Relaxed structures: Hf2CN

One point defect at a time was put into Hf2CN: N-on-C antisite; N vacancy; Hf vacancy. The perfect cell has 36 atoms. Its lattice was held, and the atoms relaxed.

A neutral N-on-C antisite in Hf2CN (P-3m1), 36-atom cell, relaxed in r2SCAN:
{"group": "R-3m", "cell": {"a": 9.559, "c": 16.505}, "sites": [["C", "6c", 0, 0, 0.3326], ["C", "18f", 0, 0.3315, 0], ["Hf", "18h", 0.1109, 0.5555, 0.7488], ["Hf", "18h", 0.1109, 0.5555, 0.4147], ["Hf", "18h", 0.1111, 0.2221, 0.4148], ["N", "3a", 0, 0, 0], ["N", "3b", 0, 0, 0.5], ["N", "6c", 0, 0, 0.1645], ["N", "18g", 0, 0.3323, 0.5]]}

A neutral N-on-C antisite in Hf2CN (P-3m1), 36-atom cell, relaxed in PBEsol:
{"group": "R-3m", "cell": {"a": 9.508, "c": 16.376}, "sites": [["C", "6c", 0, 0, 0.3327], ["C", "18f", 0, 0.3317, 0], ["Hf", "18h", 0.1109, 0.5555, 0.4151], ["Hf", "18h", 0.1111, 0.2222, 0.4152], ["Hf", "18h", 0.1111, 0.5556, 0.7491], ["N", "3a", 0, 0, 0], ["N", "3b", 0, 0, 0.5], ["N", "6c", 0, 0, 0.1648], ["N", "18g", 0, 0.3324, 0.5]]}

A neutral N vacancy in Hf2CN (P-3m1), 36-atom cell, relaxed in r2SCAN:
{"group": "R-3m", "cell": {"a": 9.559, "c": 16.505}, "sites": [["C", "3b", 0, 0, 0.5], ["C", "6c", 0, 0, 0.1598], ["C", "18g", 0, 0.3337, 0.5], ["Hf", "18h", 0.1056, 0.5528, 0.5795], ["Hf", "18h", 0.1102, 0.5551, 0.2488], ["Hf", "18h", 0.1109, 0.2218, 0.2488], ["N", "6c", 0, 0, 0.3313], ["N", "18f", 0, 0.3339, 0]]}

A neutral N vacancy in Hf2CN (P-3m1), 36-atom cell, relaxed in PBEsol:
{"group": "R-3m", "cell": {"a": 9.508, "c": 16.376}, "sites": [["C", "3b", 0, 0, 0.5], ["C", "6c", 0, 0, 0.1601], ["C", "18g", 0, 0.3339, 0.5], ["Hf", "18h", 0.1059, 0.5529, 0.5797], ["Hf", "18h", 0.1101, 0.555, 0.2492], ["Hf", "18h", 0.1109, 0.2219, 0.2493], ["N", "6c", 0, 0, 0.3313], ["N", "18f", 0, 0.3337, 0]]}

A neutral Hf vacancy in Hf2CN (P-3m1), 36-atom cell, relaxed in r2SCAN:
{"group": "R3m", "cell": {"a": 9.559, "c": 16.505}, "sites": [["C", "9b", 0.1006, 0.5503, 0.892], ["C", "9b", 0.1098, 0.5549, 0.554], ["C", "9b", 0.1108, 0.5554, 0.2229], ["Hf", "3a", 0, 0, 0.4758], ["Hf", "3a", 0, 0, 0.8078], ["Hf", "9b", 0.2182, 0.1091, 0.3022], ["Hf", "9b", 0.2194, 0.1097, 0.6379], ["Hf", "9b", 0.2209, 0.1104, 0.972], ["Hf", "18c", 0.0027, 0.3404, 0.807], ["N", "9b", 0.0949, 0.5475, 0.7176], ["N", "9b", 0.1057, 0.5528, 0.3896], ["N", "9b", 0.1109, 0.2218, 0.3898]]}

A neutral Hf vacancy in Hf2CN (P-3m1), 36-atom cell, relaxed in PBEsol:
{"group": "R3m", "cell": {"a": 9.508, "c": 16.376}, "sites": [["C", "9b", 0.1025, 0.5513, 0.8914], ["C", "9b", 0.1098, 0.5549, 0.5543], ["C", "9b", 0.111, 0.5555, 0.2228], ["Hf", "3a", 0, 0, 0.4753], ["Hf", "3a", 0, 0, 0.8074], ["Hf", "9b", 0.2182, 0.1091, 0.3024], ["Hf", "9b", 0.2197, 0.1099, 0.6382], ["Hf", "9b", 0.2209, 0.1105, 0.9724], ["Hf", "18c", 0.0027, 0.3398, 0.8067], ["N", "9b", 0.097, 0.5485, 0.7182], ["N", "9b", 0.1066, 0.5533, 0.3897], ["N", "9b", 0.111, 0.5555, 0.0563]]}
